Relaxed structures: Ca2SiO4

In Ca2SiO4, one Ca atom in 10 was replaced by V or Sn. All runs used one cell of 35 atoms, in which the atoms and the lattice relaxed.

Ca2SiO4 (I4/mmm), relaxed in optPBE-vdW (VASP):
{"group": "I4/mmm", "cell": {"a": 3.607, "c": 11.749}, "sites": [["Ca", "4e", 0, 0, 0.3535], ["O", "4c", 0, 0.5, 0], ["O", "4e", 0, 0, 0.1557], ["Si", "2a", 0, 0, 0]]}

V substituting for Ca in Ca2SiO4 (I4/mmm), 1 in 10, spin-polarized, relaxed in r2SCAN (VASP):
{"group": "I4", "cell": {"a": 7.933, "c": 11.705}, "sites": [["Ca", "2a", 0, 0, 0.4475], ["Ca", "8c", 0.0976, 0.2973, 0.9466], ["Ca", "8c", 0.1072, 0.3023, 0.6538], ["O", "2a", 0, 0, 0.6424], ["O", "2a", 0, 0, 0.9531], ["O", "4b", 0, 0.5, 0.2925], ["O", "8c", 0.0934, 0.2783, 0.1462], ["O", "8c", 0.0994, 0.7986, 0.7961], ["O", "8c", 0.1004, 0.3086, 0.4569], ["O", "8c", 0.1013, 0.7987, 0.3092], ["Si", "2a", 0, 0, 0.7954], ["Si", "8c", 0.0979, 0.2966, 0.3013], ["V", "2a", 0, 0, 0.1357]]}

V substituting for Ca in Ca2SiO4 (I4/mmm), 1 in 10, spin-polarized, relaxed in PBEsol (VASP):
{"group": "I4", "cell": {"a": 7.932, "c": 11.631}, "sites": [["Ca", "2a", 0, 0, 0.4477], ["Ca", "8c", 0.0967, 0.2961, 0.947], ["Ca", "8c", 0.1106, 0.3027, 0.6537], ["O", "2a", 0, 0, 0.6405], ["O", "2a", 0, 0, 0.9526], ["O", "4b", 0, 0.5, 0.2899], ["O", "8c", 0.0917, 0.2729, 0.1458], ["O", "8c", 0.0988, 0.798, 0.7947], ["O", "8c", 0.1007, 0.3118, 0.4581], ["O", "8c", 0.1019, 0.7981, 0.3121], ["Si", "2a", 0, 0, 0.794], ["Si", "8c", 0.0975, 0.2967, 0.3018], ["V", "2a", 0, 0, 0.1334]]}

V substituting for Ca in Ca2SiO4 (I4/mmm), 1 in 10, spin-polarized, relaxed in optPBE-vdW (VASP):
{"group": "I4", "cell": {"a": 8.015, "c": 11.781}, "sites": [["Ca", "2a", 0, 0, 0.4478], ["Ca", "8c", 0.0971, 0.2966, 0.9469], ["Ca", "8c", 0.1089, 0.3026, 0.6536], ["O", "2a", 0, 0, 0.6411], ["O", "2a", 0, 0, 0.9529], ["O", "4b", 0, 0.5, 0.2908], ["O", "8c", 0.0927, 0.2755, 0.1459], ["O", "8c", 0.0992, 0.7984, 0.7952], ["O", "8c", 0.1006, 0.3107, 0.4577], ["O", "8c", 0.1016, 0.7983, 0.3111], ["Si", "2a", 0, 0, 0.7943], ["Si", "8c", 0.0976, 0.2965, 0.3016], ["V", "2a", 0, 0, 0.1342]]}

Sn substituting for Ca in Ca2SiO4 (I4/mmm), 1 in 10, relaxed in r2SCAN (VASP):
{"group": "I4", "cell": {"a": 8.013, "c": 11.767}, "sites": [["Ca", "2a", 0, 0, 0.4452], ["Ca", "8c", 0.1001, 0.2997, 0.9465], ["Ca", "8c", 0.1008, 0.3001, 0.6541], ["O", "2a", 0, 0, 0.6447], ["O", "2a", 0, 0, 0.9476], ["O", "4b", 0, 0.5, 0.3043], ["O", "8c", 0.0995, 0.7996, 0.7993], ["O", "8c", 0.1006, 0.7984, 0.3001], ["O", "8c", 0.1012, 0.3098, 0.1465], ["O", "8c", 0.1021, 0.2987, 0.4549], ["Si", "2a", 0, 0, 0.797], ["Si", "8c", 0.1009, 0.3022, 0.3009], ["Sn", "2a", 0, 0, 0.1476]]}

Sn substituting for Ca in Ca2SiO4 (I4/mmm), 1 in 10, relaxed in PBEsol (VASP):
{"group": "I4", "cell": {"a": 8.008, "c": 11.69}, "sites": [["Ca", "2a", 0, 0, 0.4452], ["Ca", "8c", 0.1001, 0.3002, 0.9464], ["Ca", "8c", 0.1007, 0.3003, 0.6539], ["O", "2a", 0, 0, 0.6431], ["O", "2a", 0, 0, 0.9493], ["O", "4b", 0, 0.5, 0.304], ["O", "8c", 0.0991, 0.7997, 0.7992], ["O", "8c", 0.101, 0.3092, 0.1454], ["O", "8c", 0.101, 0.7976, 0.3011], ["O", "8c", 0.1023, 0.2993, 0.4561], ["Si", "2a", 0, 0, 0.7964], ["Si", "8c", 0.1008, 0.3018, 0.301], ["Sn", "2a", 0, 0, 0.1456]]}

Sn substituting for Ca in Ca2SiO4 (I4/mmm), 1 in 10, relaxed in optPBE-vdW (VASP):
{"group": "I4", "cell": {"a": 8.097, "c": 11.837}, "sites": [["Ca", "2a", 0, 0, 0.4452], ["Ca", "8c", 0.1003, 0.3002, 0.9464], ["Ca", "8c", 0.1007, 0.3002, 0.6539], ["O", "2a", 0, 0, 0.6438], ["O", "2a", 0, 0, 0.9485], ["O", "4b", 0, 0.5, 0.3043], ["O", "8c", 0.0991, 0.7995, 0.7993], ["O", "8c", 0.101, 0.7977, 0.3007], ["O", "8c", 0.1011, 0.3098, 0.1458], ["O", "8c", 0.1023, 0.2989, 0.4557], ["Si", "2a", 0, 0, 0.7967], ["Si", "8c", 0.1009, 0.3021, 0.3009], ["Sn", "2a", 0, 0, 0.1461]]}
